Relaxed structures: In2Ga8P5Sb5

In In2Ga8P5Sb5, one In atom in 4 (next to 2 P and 2 Sb) was replaced by Sn or Pb. All runs used one cell of 40 atoms, in which the atoms and the lattice relaxed.

In2Ga8P5Sb5 (Cm), relaxed in r2SCAN (our DFT code):
{"group": "Cm", "cell": {"a": 34.107, "b": 4.157, "c": 7.224, "beta": 94.06}, "sites": [["Ga", "2a", 0.0095, 0, 0.0016], ["Ga", "2a", 0.011, 0.5, 0.503], ["Ga", "2a", 0.0971, 0, 0.6987], ["Ga", "2a", 0.1024, 0.5, 0.2025], ["Ga", "2a", 0.195, 0.5, 0.9223], ["Ga", "2a", 0.1996, 0, 0.3843], ["Ga", "2a", 0.2941, 0, 0.1205], ["Ga", "2a", 0.2954, 0.5, 0.577], ["In", "2a", 0.3958, 0, 0.7752], ["In", "2a", 0.4018, 0.5, 0.3217], ["P", "2a", 0.0795, 0.5, 0.5253], ["P", "2a", 0.0798, 0, 0.0284], ["P", "2a", 0.1743, 0.5, 0.2304], ["P", "2a", 0.2708, 0, 0.4219], ["P", "2a", 0.3663, 0.5, 0.6152], ["Sb", "2a", 0.1732, 0, 0.7236], ["Sb", "2a", 0.2712, 0.5, 0.9238], ["Sb", "2a", 0.3698, 0, 0.1242], ["Sb", "2a", 0.4802, 0, 0.8213], ["Sb", "2a", 0.483, 0.5, 0.3291]]}

In2Ga8P5Sb5 (Cm), relaxed in PBEsol (our DFT code):
{"group": "Cm", "cell": {"a": 33.958, "b": 4.136, "c": 7.207, "beta": 94.04}, "sites": [["Ga", "2a", 0.2047, 0, 0.4235], ["Ga", "2a", 0.2061, 0.5, 0.8789], ["Ga", "2a", 0.3006, 0.5, 0.6157], ["Ga", "2a", 0.3052, 0, 0.0769], ["Ga", "2a", 0.3978, 0, 0.7973], ["Ga", "2a", 0.4032, 0.5, 0.301], ["Ga", "2a", 0.4887, 0, 0.497], ["Ga", "2a", 0.4902, 0.5, 0.9987], ["In", "2a", 0.098, 0, 0.6775], ["In", "2a", 0.104, 0.5, 0.2255], ["P", "2a", 0.1337, 0, 0.3849], ["P", "2a", 0.2293, 0.5, 0.5774], ["P", "2a", 0.3257, 0, 0.7687], ["P", "2a", 0.4198, 0.5, 0.9713], ["P", "2a", 0.4201, 0, 0.4744], ["Sb", "2a", 0.017, 0, 0.6716], ["Sb", "2a", 0.0199, 0.5, 0.1794], ["Sb", "2a", 0.1302, 0.5, 0.8768], ["Sb", "2a", 0.2288, 0, 0.0769], ["Sb", "2a", 0.3269, 0.5, 0.2766]]}

In2Ga8P5Sb5 (started in Cm), relaxed in BEEF-vdW (VASP):
40
Lattice="0.0002 8.4443 0.0007 0.5194 4.2215 -7.3356 -17.3259 -2.1114 -0.0083" pbc="T T T"
Sb -8.916 6.337 -6.782
Ga -6.27 6.328 -6.774
Sb -8.915 10.559 -6.782
Ga -6.27 10.551 -6.774
Sb -16.214 4.221 -6.03
Sb -16.214 8.443 -6.03
In -13.307 4.223 -5.686
In -13.307 8.445 -5.685
Sb -5.621 4.218 -5.312
Sb -5.621 8.44 -5.312
Ga -2.995 4.22 -5.128
Ga -2.995 8.442 -5.128
P -12.375 2.112 -4.511
P -12.375 6.334 -4.511
Ga -9.935 2.116 -4.235
Ga -9.935 6.338 -4.235
P -2.488 2.108 -3.859
P -2.487 6.33 -3.859
Ga -0.133 2.108 -3.694
Ga -0.133 6.33 -3.693
P -9.165 4.226 -3.097
P -9.165 8.448 -3.096
Ga -6.714 4.224 -2.819
Ga -6.714 8.446 -2.819
Sb -16.572 2.108 -2.422
In -13.76 2.112 -2.368
Sb -16.572 6.33 -2.421
In -13.76 6.334 -2.368
P -5.918 2.111 -1.692
P -5.918 6.333 -1.691
Ga -3.437 2.106 -1.489
Ga -3.437 6.328 -1.489
Sb -12.752 0.001 -0.913
Ga -10.125 0.005 -0.895
Sb -12.752 4.223 -0.912
Ga -10.124 4.228 -0.894
P -2.757 -0.004 -0.21
P -2.757 4.219 -0.21
Ga -0.34 0 -0.014
Ga -0.339 4.222 -0.013

In2Ga8P5Sb5 (started in Cm), relaxed in HSE06 (our DFT code):
40
Lattice="0.0003 8.3363 -0.0002 0.5181 4.1684 -7.1874 -17.0455 -2.0846 0.0087" pbc="T T T"
Sb -8.782 6.252 -6.636
Ga -6.184 6.252 -6.62
Sb -8.782 10.42 -6.636
Ga -6.184 10.421 -6.62
Sb -15.925 4.168 -5.895
Sb -15.925 8.336 -5.895
In -13.075 4.168 -5.574
In -13.075 8.336 -5.574
Sb -5.541 4.168 -5.2
Sb -5.541 8.336 -5.201
Ga -2.965 4.168 -5.018
Ga -2.964 8.336 -5.018
P -12.175 2.084 -4.421
P -12.175 6.252 -4.421
Ga -9.778 2.084 -4.145
Ga -9.778 6.252 -4.145
P -2.431 2.084 -3.773
P -2.431 6.252 -3.773
Ga -0.096 2.084 -3.608
Ga -0.096 6.252 -3.608
P -9.022 4.168 -3.023
P -9.022 8.336 -3.023
Ga -6.61 4.168 -2.76
Ga -6.61 8.336 -2.76
Sb -16.286 2.084 -2.367
Sb -16.286 6.252 -2.367
In -13.524 2.084 -2.297
In -13.524 6.252 -2.297
P -5.826 2.084 -1.651
P -5.826 6.252 -1.651
Ga -3.391 2.084 -1.453
Ga -3.39 6.252 -1.454
Sb -12.561 0 -0.903
Sb -12.56 4.168 -0.904
Ga -9.98 0 -0.848
Ga -9.98 4.168 -0.848
P -2.693 0 -0.202
P -2.693 4.168 -0.202
Ga -0.294 0 -0.008
Ga -0.294 4.168 -0.008

Sn substituting for In (next to 2 P and 2 Sb) in In2Ga8P5Sb5 (Cm), 1 in 4, relaxed in r2SCAN (our DFT code):
40
Lattice="0.0019 8.3665 0.0008 0.4928 4.1827 -7.1886 -17.0792 -2.0955 -0.0559" pbc="T T T"
Sb -8.796 6.282 -6.654
Sb -8.797 10.448 -6.655
Ga -6.188 6.278 -6.638
Ga -6.188 10.451 -6.643
Sb -16.059 4.171 -6.041
Sb -16.007 8.362 -5.982
In -13.157 8.364 -5.629
Sn -13.155 4.182 -5.549
Sb -5.555 4.18 -5.224
Sb -5.556 8.366 -5.209
Ga -2.967 4.181 -5.044
Ga -2.967 8.365 -5.04
P -12.189 2.057 -4.442
P -12.185 6.306 -4.44
Ga -9.761 2.087 -4.149
Ga -9.757 6.278 -4.146
P -2.469 2.091 -3.799
P -2.464 6.272 -3.804
Ga -0.139 6.272 -3.655
Ga -0.149 2.093 -3.633
P -9.031 4.179 -3.054
P -9.034 8.369 -3.038
Ga -6.614 4.179 -2.774
Ga -6.618 8.369 -2.755
Sb -16.348 2.092 -2.462
Sb -16.346 6.265 -2.468
In -13.587 2.097 -2.321
In -13.585 6.264 -2.321
P -5.835 2.097 -1.672
P -5.842 6.266 -1.68
Ga -3.398 2.094 -1.474
Ga -3.408 6.27 -1.476
Sb -12.563 -0.003 -0.915
Ga -9.952 0.001 -0.853
Sb -12.551 4.18 -0.939
Ga -9.961 4.181 -0.881
P -2.735 -0.007 -0.234
P -2.729 4.187 -0.228
Ga -0.353 4.213 -0.052
Ga -0.357 8.33 -0.061

Sn substituting for In (next to 2 P and 2 Sb) in In2Ga8P5Sb5 (Cm), 1 in 4, relaxed in PBEsol (our DFT code):
40
Lattice="-0.0029 8.3389 -0.0024 0.5028 4.1714 -7.1764 -16.9788 -2.0788 -0.0188" pbc="T T T"
Sb -8.743 6.267 -6.627
Ga -6.14 6.259 -6.624
Sb -8.744 10.42 -6.628
Ga -6.14 10.426 -6.626
Sb -15.932 4.18 -5.954
Sb -15.904 8.351 -5.92
Sn -13.039 4.17 -5.581
In -13.077 8.341 -5.568
Sb -5.523 4.174 -5.198
Sb -5.526 8.342 -5.195
Ga -2.941 4.172 -5.025
Ga -2.943 8.341 -5.025
P -12.115 2.077 -4.409
P -12.118 6.266 -4.413
Ga -9.683 2.092 -4.123
Ga -9.686 6.251 -4.125
P -2.467 2.088 -3.783
P -2.457 6.257 -3.791
Ga -0.153 2.088 -3.62
Ga -0.139 6.257 -3.618
P -8.977 4.171 -3.038
P -8.992 8.342 -3.035
Ga -6.569 4.17 -2.75
Ga -6.578 8.342 -2.747
Sb -16.256 2.091 -2.407
Sb -16.259 6.266 -2.408
In -13.511 2.13 -2.301
In -13.515 6.222 -2.306
P -5.805 2.089 -1.666
P -5.81 6.255 -1.67
Ga -3.378 2.086 -1.461
Ga -3.382 6.255 -1.464
Sb -12.474 0.005 -0.958
Sb -12.479 4.179 -0.884
Ga -9.895 4.171 -0.87
Ga -9.874 0.002 -0.845
P -2.718 0.002 -0.217
P -2.718 4.171 -0.217
Ga -0.347 -0.023 -0.035
Ga -0.346 4.199 -0.035

Sn substituting for In (next to 2 P and 2 Sb) in In2Ga8P5Sb5 (Cm), 1 in 4, relaxed in BEEF-vdW (VASP):
40
Lattice="-0.0005 8.5047 -0.0003 0.5038 4.2526 -7.3146 -17.3501 -2.125 -0.046" pbc="T T T"
Sb -8.935 6.386 -6.767
Ga -6.281 6.383 -6.759
Sb -8.935 10.621 -6.767
Ga -6.281 10.628 -6.763
Sb -16.299 4.252 -6.116
Sb -16.265 8.506 -6.068
Sn -13.343 4.252 -5.683
In -13.366 8.503 -5.703
Sb -5.644 4.253 -5.312
Sb -5.644 8.506 -5.304
Ga -3.013 4.254 -5.131
Ga -3.012 8.505 -5.129
P -12.394 2.113 -4.514
P -12.396 6.39 -4.513
Ga -9.921 2.13 -4.212
Ga -9.921 6.373 -4.212
P -2.511 2.128 -3.865
P -2.501 6.378 -3.871
Ga -0.16 2.126 -3.693
Ga -0.144 6.379 -3.702
P -9.172 4.25 -3.099
P -9.186 8.508 -3.096
Ga -6.717 4.255 -2.813
Ga -6.728 8.512 -2.806
Sb -16.612 2.128 -2.49
Sb -16.614 6.38 -2.488
In -13.802 2.154 -2.355
In -13.804 6.355 -2.355
P -5.927 2.134 -1.699
P -5.932 6.378 -1.706
Ga -3.452 2.128 -1.497
Ga -3.457 6.377 -1.498
Sb -12.746 0.001 -0.965
Ga -10.088 -0.001 -0.872
Sb -12.751 4.254 -0.929
Ga -10.114 4.25 -0.895
P -2.774 -0.001 -0.231
P -2.77 4.254 -0.229
Ga -0.361 4.283 -0.049
Ga -0.365 8.471 -0.048

Sn substituting for In (next to 2 P and 2 Sb) in In2Ga8P5Sb5 (Cm), 1 in 4, relaxed in HSE06 (our DFT code):
40
Lattice="0.0056 8.347 0.0021 0.4924 4.172 -7.192 -17.157 -2.0981 -0.0668" pbc="T T T"
Sb -8.837 6.262 -6.659
Sb -8.839 10.419 -6.658
Ga -6.222 6.26 -6.643
Ga -6.225 10.424 -6.646
Sb -16.142 4.146 -6.056
Sb -16.065 8.331 -5.997
Sn -13.227 4.175 -5.58
In -13.215 8.339 -5.628
Sb -5.576 4.167 -5.225
Sb -5.573 8.344 -5.212
Ga -2.981 4.171 -5.052
Ga -2.977 8.342 -5.049
P -12.26 2.065 -4.452
P -12.249 6.275 -4.438
Ga -9.827 2.077 -4.162
Ga -9.817 6.266 -4.159
P -2.468 2.084 -3.803
P -2.466 6.255 -3.804
Ga -0.133 6.256 -3.654
Ga -0.137 2.089 -3.639
P -9.077 4.167 -3.064
P -9.07 8.347 -3.042
Ga -6.651 4.167 -2.781
Ga -6.646 8.347 -2.763
Sb -16.407 2.078 -2.468
Sb -16.404 6.243 -2.477
In -13.646 2.089 -2.329
In -13.643 6.236 -2.32
P -5.855 2.089 -1.676
P -5.871 6.251 -1.683
Ga -3.409 2.088 -1.477
Ga -3.428 6.254 -1.482
Sb -12.615 -0.009 -0.934
Ga -10.003 -0.004 -0.86
Sb -12.609 4.16 -0.933
Ga -10.013 4.168 -0.887
P -2.742 -0.013 -0.241
P -2.732 4.178 -0.234
Ga -0.351 4.197 -0.05
Ga -0.356 8.307 -0.063

Pb substituting for In (next to 2 P and 2 Sb) in In2Ga8P5Sb5 (Cm), 1 in 4, relaxed in r2SCAN (our DFT code):
40
Lattice="0.0047 8.3558 0.003 0.4843 4.1756 -7.1949 -17.1382 -2.0987 -0.0845" pbc="T T T"
Sb -8.829 6.273 -6.667
Ga -6.22 6.269 -6.654
Sb -8.833 10.429 -6.666
Ga -6.227 10.431 -6.656
Sb -16.241 4.153 -6.138
Sb -16.055 8.339 -6.032
In -13.178 8.349 -5.697
Pb -13.284 4.184 -5.442
Sb -5.58 4.169 -5.242
Sb -5.573 8.353 -5.222
Ga -2.99 4.172 -5.063
Ga -2.984 8.355 -5.059
P -12.189 1.957 -4.42
P -12.177 6.398 -4.4
Ga -9.796 2.061 -4.161
Ga -9.784 6.294 -4.156
P -2.467 2.087 -3.818
P -2.485 6.262 -3.809
Ga -0.14 2.087 -3.651
Ga -0.154 6.259 -3.69
P -9.065 4.173 -3.064
P -9.025 8.358 -3.026
Ga -6.649 4.171 -2.795
Ga -6.625 8.358 -2.763
Sb -16.386 2.086 -2.522
Sb -16.385 6.239 -2.526
In -13.613 2.019 -2.328
In -13.614 6.31 -2.317
P -5.849 2.096 -1.681
P -5.872 6.253 -1.689
Ga -3.41 2.091 -1.495
Ga -3.447 6.26 -1.495
Sb -12.6 4.162 -1.013
Ga -9.995 -0.001 -0.86
Ga -10.009 4.175 -0.891
Sb -12.599 -0.012 -0.841
P -2.757 -0.022 -0.257
P -2.747 4.194 -0.25
Ga -0.369 4.229 -0.096
Ga -0.374 8.29 -0.103

Pb substituting for In (next to 2 P and 2 Sb) in In2Ga8P5Sb5 (Cm), 1 in 4, relaxed in PBEsol (our DFT code):
40
Lattice="0.0036 8.2925 0.0028 0.4687 4.144 -7.1765 -17.0782 -2.0805 -0.116" pbc="T T T"
Sb -8.808 6.229 -6.655
Ga -6.206 6.225 -6.657
Sb -8.816 10.351 -6.653
Ga -6.214 10.351 -6.66
Sb -16.192 4.126 -6.209
Sb -16.006 8.281 -6.052
In -13.141 8.286 -5.735
Pb -13.291 4.142 -5.328
Sb -5.565 4.138 -5.242
Sb -5.563 8.291 -5.214
Ga -2.976 4.143 -5.067
Ga -2.975 8.291 -5.061
P -12.144 1.9 -4.399
P -12.134 6.38 -4.398
Ga -9.765 2.037 -4.154
Ga -9.752 6.255 -4.151
P -2.474 2.072 -3.822
P -2.489 6.215 -3.814
Ga -0.152 2.071 -3.651
Ga -0.16 6.213 -3.74
P -9.036 4.142 -3.077
P -8.993 8.297 -3.021
Ga -6.629 4.138 -2.805
Ga -6.604 8.296 -2.76
Sb -16.325 2.086 -2.565
Sb -16.321 6.183 -2.571
In -13.573 1.958 -2.325
In -13.568 6.319 -2.327
P -5.827 2.083 -1.696
P -5.855 6.203 -1.705
Ga -3.394 2.078 -1.506
Ga -3.44 6.212 -1.509
Sb -12.554 4.138 -1.063
Ga -9.974 0.002 -0.87
Ga -9.973 4.145 -0.91
Sb -12.568 -0.009 -0.746
P -2.762 -0.024 -0.275
P -2.753 4.167 -0.266
Ga -0.384 4.214 -0.124
Ga -0.388 8.213 -0.133

Pb substituting for In (next to 2 P and 2 Sb) in In2Ga8P5Sb5 (Cm), 1 in 4, relaxed in BEEF-vdW (VASP):
40
Lattice="0.0062 8.4813 0.0041 0.4927 4.2375 -7.3271 -17.4389 -2.1332 -0.0883" pbc="T T T"
Sb -8.981 6.365 -6.787
Ga -6.326 6.362 -6.785
Sb -8.986 10.583 -6.785
Ga -6.333 10.589 -6.786
Sb -16.532 4.205 -6.25
Sb -16.332 8.458 -6.13
In -13.392 8.474 -5.768
Pb -13.507 4.246 -5.587
Sb -5.678 4.232 -5.337
Sb -5.664 8.478 -5.324
Ga -3.042 4.23 -5.158
Ga -3.031 8.477 -5.154
P -12.403 2.008 -4.496
P -12.391 6.47 -4.475
Ga -9.973 2.096 -4.228
Ga -9.961 6.387 -4.225
P -2.514 2.114 -3.888
P -2.536 6.351 -3.88
Ga -0.174 6.349 -3.763
Ga -0.155 2.117 -3.716
P -9.222 4.237 -3.116
P -9.169 8.485 -3.089
Ga -6.768 4.237 -2.842
Ga -6.734 8.489 -2.819
Sb -16.679 2.115 -2.56
Sb -16.681 6.324 -2.568
In -13.853 2.062 -2.379
In -13.858 6.39 -2.367
P -5.948 2.129 -1.712
P -5.975 6.35 -1.719
Ga -3.466 2.121 -1.52
Ga -3.512 6.351 -1.521
Sb -12.82 4.224 -1.004
Sb -12.792 -0.015 -0.896
Ga -10.144 -0.003 -0.894
Ga -10.181 4.236 -0.914
P -2.812 -0.028 -0.261
P -2.798 4.257 -0.254
Ga -0.387 4.291 -0.091
Ga -0.394 8.405 -0.101

Pb substituting for In (next to 2 P and 2 Sb) in In2Ga8P5Sb5 (Cm), 1 in 4, relaxed in HSE06 (our DFT code):
40
Lattice="0.0021 8.3495 0.0008 0.4804 4.1741 -7.1929 -17.1886 -2.0917 -0.0936" pbc="T T T"
Sb -8.864 6.271 -6.667
Ga -6.253 6.267 -6.655
Sb -8.875 10.424 -6.666
Ga -6.266 10.426 -6.658
Sb -16.293 4.164 -6.153
Sb -16.093 8.343 -6.04
In -13.213 8.348 -5.694
Pb -13.331 4.175 -5.455
Sb -5.603 4.169 -5.242
Sb -5.596 8.35 -5.224
Ga -3.01 4.172 -5.068
Ga -3.005 8.349 -5.065
P -12.233 1.963 -4.417
P -12.226 6.384 -4.417
Ga -9.836 2.056 -4.161
Ga -9.827 6.293 -4.16
P -2.465 2.088 -3.818
P -2.487 6.26 -3.81
Ga -0.129 2.085 -3.65
Ga -0.148 6.259 -3.694
P -9.099 4.171 -3.07
P -9.055 8.353 -3.03
Ga -6.679 4.17 -2.798
Ga -6.652 8.352 -2.768
Sb -16.425 2.095 -2.533
Sb -16.422 6.241 -2.532
In -13.653 2.029 -2.329
In -13.648 6.314 -2.33
P -5.866 2.095 -1.686
P -5.898 6.251 -1.693
Ga -3.424 2.092 -1.497
Ga -3.471 6.256 -1.501
Sb -12.644 4.171 -1.014
Sb -12.636 -0.003 -0.851
Ga -10.031 0 -0.863
Ga -10.05 4.172 -0.895
P -2.759 -0.023 -0.263
P -2.749 4.195 -0.258
Ga -0.366 4.231 -0.1
Ga -0.372 8.287 -0.103
